Relaxed structures: TiHfNbC3

Films of TiHfNbC3 with (110) faces were cut to different thicknesses. Each has the bulk's composition, and bare surfaces. The in-plane lattice was held at the bulk's, and all atoms relaxed.

TiHfNbC3 (I4mm), relaxed in r2SCAN (VASP):
{"group": "I4mm", "cell": {"a": 3.182, "c": 13.424}, "sites": [["C", "2a", 0, 0, 0.1681], ["C", "2a", 0, 0, 0.496], ["C", "2a", 0, 0, 0.8362], ["Hf", "2a", 0, 0, 0.6688], ["Nb", "2a", 0, 0, 0.9967], ["Ti", "2a", 0, 0, 0.3343]]}

TiHfNbC3 (I4mm), relaxed in PBEsol (Quantum ESPRESSO):
{"group": "I4mm", "cell": {"a": 3.159, "c": 13.33}, "sites": [["C", "2a", 0, 0, 0.1681], ["C", "2a", 0, 0, 0.4958], ["C", "2a", 0, 0, 0.8363], ["Hf", "2a", 0, 0, 0.6685], ["Nb", "2a", 0, 0, 0.9969], ["Ti", "2a", 0, 0, 0.3344]]}

The (110) surface of TiHfNbC3 (I4mm), 4.5 Å film, relaxed in r2SCAN (VASP):
12
Lattice="7.0792 -0.001 0 -1.4297 4.2669 0 0 0 15.2337" pbc="T T F"
C 0.044 0.015 6.503
C 4.228 1.417 6.483
C 1.372 2.833 6.523
Hf 3.51 3.549 6.503
Ti 2.119 0.71 6.619
Nb -0.689 2.142 6.619
Nb 0.026 0.009 8.615
Ti 1.404 2.843 8.615
C 2.087 0.699 8.711
Hf 4.225 1.416 8.73
C -0.671 2.148 8.73
C 3.513 3.55 8.751

The (110) surface of TiHfNbC3 (I4mm), 4.5 Å film, relaxed in PBEsol (Quantum ESPRESSO):
12
Lattice="7.0292 -0.0008 0 -1.4195 4.2365 0 0 0 15.2337" pbc="T T F"
C 0.048 0.016 6.501
C 4.198 1.407 6.48
C 1.36 2.812 6.521
Hf 3.487 3.524 6.506
Ti 2.102 0.704 6.626
Nb -0.685 2.126 6.622
Nb 0.025 0.008 8.612
Ti 1.392 2.823 8.608
C 2.07 0.694 8.713
Hf 4.197 1.406 8.728
C -0.662 2.134 8.732
C 3.488 3.525 8.754

The (110) surface of TiHfNbC3 (I4mm), 6.7 Å film, relaxed in r2SCAN (VASP):
18
Lattice="7.0792 -0.001 0 -1.4297 4.2669 0 0 0 17.4675" pbc="T T F"
C 4.215 1.412 6.419
C 0.051 0.017 6.476
C 1.366 2.831 6.513
Hf 3.51 3.549 6.503
Ti 2.109 0.707 6.639
Nb -0.672 2.148 6.646
Nb 0.015 0.005 8.734
C 2.096 0.702 8.734
Hf 4.215 1.412 8.734
C -0.672 2.148 8.734
Ti 1.427 2.851 8.734
C 3.513 3.55 8.734
Ti 2.109 0.707 10.829
Nb -0.672 2.148 10.821
C 0.051 0.017 10.992
C 4.215 1.412 11.048
C 1.366 2.831 10.955
Hf 3.51 3.549 10.965

The (110) surface of TiHfNbC3 (I4mm), 6.7 Å film, relaxed in PBEsol (Quantum ESPRESSO):
18
Lattice="7.0292 -0.0008 0 -1.4195 4.2365 0 0 0 17.4675" pbc="T T F"
C 4.185 1.402 6.422
C 0.054 0.018 6.487
C 1.357 2.811 6.525
Hf 3.487 3.524 6.514
Ti 2.094 0.702 6.656
Nb -0.672 2.131 6.657
Nb 0.014 0.005 8.734
C 2.078 0.696 8.734
Hf 4.188 1.403 8.734
C -0.664 2.134 8.734
Ti 1.414 2.83 8.734
C 3.487 3.525 8.734
Ti 2.094 0.702 10.811
Nb -0.672 2.131 10.811
C 1.357 2.811 10.943
C 0.054 0.018 10.98
C 4.185 1.402 11.045
Hf 3.487 3.524 10.954

The (110) surface of TiHfNbC3 (I4mm), 8.9 Å film, relaxed in r2SCAN (VASP):
24
Lattice="7.0792 -0.001 0 -1.4297 4.2669 0 0 0 19.7012" pbc="T T F"
C 4.219 1.414 6.41
C 0.058 0.019 6.48
C 1.364 2.83 6.509
Hf 3.512 3.55 6.483
Ti 2.099 0.703 6.64
Nb -0.664 2.151 6.634
C 2.092 0.701 8.73
Hf 4.213 1.412 8.734
C -0.67 2.149 8.696
C 3.508 3.548 8.687
Nb 0.02 0.007 8.773
Ti 1.418 2.848 8.761
Ti 2.133 0.715 10.94
Nb -0.695 2.14 10.928
C 0.045 0.015 11.006
C 4.223 1.415 11.014
C 1.377 2.835 10.972
Hf 3.498 3.545 10.967
Nb 0.051 0.017 13.067
Ti 1.384 2.837 13.061
C 2.079 0.697 13.192
Hf 4.227 1.416 13.219
C -0.657 2.153 13.221
C 3.504 3.547 13.291

The (110) surface of TiHfNbC3 (I4mm), 8.9 Å film, relaxed in PBEsol (Quantum ESPRESSO):
24
Lattice="7.0292 -0.0008 0 -1.4195 4.2365 0 0 0 19.7012" pbc="T T F"
C 4.189 1.404 6.421
C 0.06 0.02 6.497
C 1.354 2.81 6.527
Hf 3.489 3.525 6.499
Ti 2.084 0.698 6.665
Nb -0.662 2.134 6.653
C 2.075 0.695 8.741
Hf 4.186 1.402 8.741
C -0.662 2.134 8.711
C 3.482 3.523 8.694
Nb 0.018 0.006 8.779
Ti 1.406 2.827 8.77
Ti 2.115 0.709 10.931
Nb -0.692 2.124 10.922
C 0.048 0.016 10.99
C 4.192 1.405 11.007
C 1.366 2.814 10.96
Hf 3.476 3.521 10.96
Nb 0.048 0.016 13.048
Ti 1.374 2.816 13.036
C 2.064 0.692 13.174
Hf 4.199 1.407 13.202
C -0.65 2.138 13.204
C 3.479 3.522 13.28
